Relaxed structures: Au3Cu2Zn3

Films of Au3Cu2Zn3 with (10-10) faces were cut to different thicknesses. Each has the bulk's composition, and bare surfaces. Indices refer to the conventional cell of the ordered crystal (P-62m). The in-plane lattice was held at the bulk's, and all atoms relaxed.

Au3Cu2Zn3 (P-62m), relaxed in PBEsol:
{"group": "P-62m", "cell": {"a": 6.958, "c": 2.859}, "sites": [["Au", "3g", 0, 0.3526, 0.5], ["Cu", "2c", "1/3", "2/3", 0], ["Zn", "3f", 0, 0.7199, 0]]}

The (10-10) surface of Au3Cu2Zn3 (P-62m), 6.0 Å film, relaxed in r2SCAN:
8
Lattice="7.0093 0 0 0 2.8718 0 0 0 17.248" pbc="T T F"
Au 4.731 1.436 6.533
Cu 6.969 0 6.721
Zn 2.566 0 6.845
Zn 5.369 0 8.624
Au 1.145 1.436 8.624
Zn 2.566 0 10.403
Cu 6.969 0 10.527
Au 4.731 1.436 10.715

The (10-10) surface of Au3Cu2Zn3 (P-62m), 6.0 Å film, relaxed in PBEsol:
8
Lattice="6.9582 0 0 0 2.8585 0 0 0 17.248" pbc="T T F"
Au 4.702 1.429 6.534
Cu 6.92 0 6.703
Zn 2.556 0 6.9
Zn 5.345 0 8.624
Au 1.089 1.429 8.624
Zn 2.556 0 10.348
Cu 6.92 0 10.545
Au 4.702 1.429 10.714

The (10-10) surface of Au3Cu2Zn3 (P-62m), 12.1 Å film, relaxed in r2SCAN:
16
Lattice="7.0093 0 0 0 2.8718 0 0 0 23.275" pbc="T T F"
Au 4.716 1.436 6.556
Cu 6.96 0 6.665
Zn 2.544 0 6.803
Zn 5.447 0 8.643
Au 1.119 1.436 8.563
Zn 2.511 0 10.354
Cu 0.016 0 10.585
Au 4.726 1.436 10.737
Au 1.221 1.436 12.538
Cu 3.521 0 12.69
Zn 6.015 0 12.921
Zn 1.942 0 14.632
Au 4.623 1.436 14.712
Zn 6.048 0 16.472
Cu 3.455 0 16.61
Au 1.211 1.436 16.72

The (10-10) surface of Au3Cu2Zn3 (P-62m), 12.1 Å film, relaxed in PBEsol:
16
Lattice="6.9582 0 0 0 2.8585 0 0 0 23.275" pbc="T T F"
Au 4.688 1.429 6.575
Cu 6.911 0 6.677
Zn 2.533 0 6.871
Au 1.076 1.429 8.585
Zn 5.403 0 8.662
Zn 2.502 0 10.34
Cu 0.016 0 10.599
Au 4.703 1.429 10.759
Au 1.224 1.429 12.516
Cu 3.496 0 12.676
Zn 5.981 0 12.935
Zn 1.924 0 14.613
Au 4.555 1.429 14.69
Zn 6.012 0 16.404
Cu 3.432 0 16.598
Au 1.209 1.429 16.7

The (10-10) surface of Au3Cu2Zn3 (P-62m), 18.1 Å film, relaxed in r2SCAN:
24
Lattice="7.0093 0 0 0 2.8718 0 0 0 29.3021" pbc="T T F"
Au 4.716 1.436 6.544
Cu 6.958 0 6.637
Zn 2.547 0 6.793
Au 1.112 1.436 8.538
Zn 5.447 0 8.626
Zn 2.505 0 10.325
Cu 0.016 0 10.571
Au 4.729 1.436 10.721
Au 1.225 1.436 12.523
Cu 3.506 0 12.647
Zn 6.026 0 12.919
Zn 1.959 0 14.651
Au 4.58 1.436 14.651
Zn 6.026 0 16.383
Cu 3.506 0 16.655
Au 1.225 1.436 16.779
Au 4.729 1.436 18.581
Cu 0.016 0 18.731
Zn 2.505 0 18.977
Zn 5.447 0 20.676
Au 1.112 1.436 20.764
Zn 2.547 0 22.509
Cu 6.958 0 22.665
Au 4.716 1.436 22.758

The (10-10) surface of Au3Cu2Zn3 (P-62m), 18.1 Å film, relaxed in PBEsol:
24
Lattice="6.9582 0 0 0 2.8585 0 0 0 29.3021" pbc="T T F"
Au 4.692 1.429 6.579
Cu 6.91 0 6.669
Zn 2.541 0 6.888
Au 1.068 1.429 8.581
Zn 5.401 0 8.665
Zn 2.497 0 10.333
Cu 0.014 0 10.606
Au 4.706 1.429 10.766
Au 1.227 1.429 12.519
Cu 3.479 0 12.658
Zn 5.992 0 12.955
Zn 1.928 0 14.651
Au 4.518 1.429 14.651
Zn 5.992 0 16.347
Cu 3.479 0 16.645
Au 1.227 1.429 16.783
Au 4.706 1.429 18.536
Cu 0.014 0 18.696
Zn 2.497 0 18.969
Zn 5.401 0 20.637
Au 1.068 1.429 20.721
Zn 2.541 0 22.414
Cu 6.91 0 22.633
Au 4.692 1.429 22.723
